Relaxed structures: TiNb2Al9

Films of TiNb2Al9 with (100) faces were cut to different thicknesses. Each has the bulk's composition, and bare surfaces. Indices refer to the conventional cell of the ordered crystal (C2/m). On the tetragonal axes of the simpler crystal in which Ti and Nb aren't told apart, (100) is of the type {112}. The in-plane lattice was held at the bulk's, and all atoms relaxed.

TiNb2Al9 (C2/m), relaxed in LDA (VASP):
{"group": "C2/m", "cell": {"a": 13.702, "b": 5.363, "c": 5.033, "beta": 96.28}, "sites": [["Al", "2d", 0, 0.5, 0.5], ["Al", "4g", 0, 0.2488, 0], ["Al", "4i", 0.1655, 0, 0.8297], ["Al", "8j", 0.166, 0.249, 0.3345], ["Nb", "4i", 0.1671, 0.5, 0.835], ["Ti", "2c", 0, 0, 0.5]]}

The (100) surface of TiNb2Al9 (C2/m), 6.8 Å film, relaxed in LDA (VASP):
12
Lattice="5.3634 0 0 0 5.0333 0 0 0 17.5529" pbc="T T F"
Al 2.682 0.258 6.333
Al 1.302 2.828 6.498
Al 4.061 2.828 6.498
Nb 0 0.359 6.584
Al 0 1.767 8.776
Ti 2.682 1.767 8.776
Al 1.331 4.283 8.776
Al 4.032 4.283 8.776
Nb 0 3.174 10.969
Al 1.302 0.706 11.055
Al 4.061 0.706 11.055
Al 2.682 3.275 11.22

The (100) surface of TiNb2Al9 (C2/m), 13.6 Å film, relaxed in LDA (VASP):
24
Lattice="5.3634 0 0 0 5.0333 0 0 0 24.3625" pbc="T T F"
Al 2.682 0.275 6.319
Al 1.296 2.843 6.488
Al 4.067 2.843 6.488
Nb 0 0.374 6.619
Ti 2.682 1.766 8.715
Al 1.345 4.313 8.745
Al 4.018 4.313 8.745
Al 0 1.822 8.799
Al 1.341 0.684 11.039
Al 4.022 0.684 11.039
Al 2.682 3.196 10.992
Nb 0 3.208 11.08
Al 1.341 2.1 13.323
Al 4.023 2.1 13.323
Nb 2.682 4.609 13.282
Al 0 4.621 13.37
Ti 0 1.017 15.648
Al 2.682 0.961 15.564
Al 1.337 3.504 15.618
Al 4.027 3.504 15.618
Nb 2.682 2.409 17.744
Al 1.385 4.974 17.875
Al 3.978 4.974 17.875
Al 0 2.509 18.044

The (100) surface of TiNb2Al9 (C2/m), 20.4 Å film, relaxed in LDA (VASP):
36
Lattice="5.3634 0 0 0 5.0333 0 0 0 31.1722" pbc="T T F"
Al 2.682 0.274 6.318
Al 1.297 2.841 6.486
Al 4.067 2.841 6.486
Nb 0 0.374 6.614
Ti 2.682 1.77 8.72
Al 1.344 4.312 8.742
Al 4.019 4.312 8.742
Al 0 1.821 8.793
Al 1.343 0.687 11.031
Al 4.021 0.687 11.031
Al 2.682 3.203 11.002
Nb 0 3.207 11.071
Al 1.337 2.102 13.318
Al 4.026 2.102 13.318
Al 0 4.648 13.337
Nb 2.682 4.613 13.303
Ti 0 1.017 15.586
Al 2.682 1.017 15.586
Al 1.333 3.534 15.586
Al 4.03 3.534 15.586
Al 0 2.419 17.835
Nb 2.682 2.454 17.869
Al 1.337 4.965 17.854
Al 4.026 4.965 17.854
Al 1.343 1.347 20.141
Al 4.021 1.347 20.141
Nb 0 3.86 20.102
Al 2.682 3.864 20.17
Al 0 0.213 22.38
Al 1.344 2.755 22.431
Al 4.019 2.755 22.431
Ti 2.682 0.264 22.452
Nb 0 1.66 24.559
Al 1.297 4.226 24.686
Al 4.067 4.226 24.686
Al 2.682 1.759 24.854
